Computed properties of MoRuCo2 (P4/mmm)

This crystal was modelled from TaRuCo2 (P4/mmm; itself made from TaCo3 by substitution) by replacing Ta by Mo.

How was it computed?
We optimised the atoms and lattice with plane-wave PBEsol, keeping the symmetry. For comparison we relaxed it with the machine-learned potential SevenNet-l3i5.

Computing times, on virtual CPUs of a shared Intel Xeon (Granite Rapids) server
Method | k-points | One run
PBEsol | 10×10×10 | 32 s on 1 CPU
r2SCAN | 10×10×10 | 78 s on 1 CPU
SevenNet-l3i5 | n/a | under 1 s on 1 CPU
One run is the wall time to compute the 4-atom cell from scratch, at fixed geometry with those k-points, plus any analysis of its bands, orbitals and charges, which differs between methods.

The properties listed below are for a state with no moment on Co. The plasma energy is the unscreened one, from the bands' slopes on the Fermi surface, which was sampled on a fine grid of its own, and not on the k-mesh. It is not the plasmon's energy, which is shifted by transitions between bands. Among metals that have been measured, Drude fits to optical data mostly come within 10% of such values for simple and noble metals. They are up to about 40% lower for transition metals and their compounds, and lower still for strongly correlated ones. The mean over directions is a root mean square. The resistivity is only the part that phonons cause in a perfect, ordered crystal, by the Boltzmann equation with harmonic phonons and no thermal expansion. In tests, half of 39 compounds measured 1.2 to 2 times PBEsol's, in part from their defects. A third measured more, carbides often several times as much, and a few somewhat less. The mean over directions is the inverse of the mean conductivity, and is near a polycrystal's value.

Where are the atoms?
The crystal is tetragonal (P4/mmm). Its primitive cell in extended XYZ format, in Å:
4
Lattice="3.6255 0 0 0 3.6255 0 0 0 3.668" pbc="T T T"
Co 0 1.813 1.834
Co 1.813 0 1.834
Ru 1.813 1.813 0
Mo 0 0 0

What is known of its stability?
At 0 K, PBEsol finds no imaginary vibration in a supercell of 108 atoms, though SevenNet-l3i5 finds it unstable, with imaginary vibration at the zone centre (down to 60i cm⁻¹).

What does the calculation predict?
Method | Formation energy (eV/atom) | Volume per atom (Å³) | Resistivity from phonons at 300 K (mean over directions), in μΩ cm | Drude plasma energy (mean over directions), in eV
PBEsol | −0.023 | 12.05 | 12.4 | 5.10
SevenNet-l3i5 | 0.042 | 12.54 | n/a | n/a

It has no band gap in PBEsol, and the states at the Fermi level are mainly Co d and Ru d.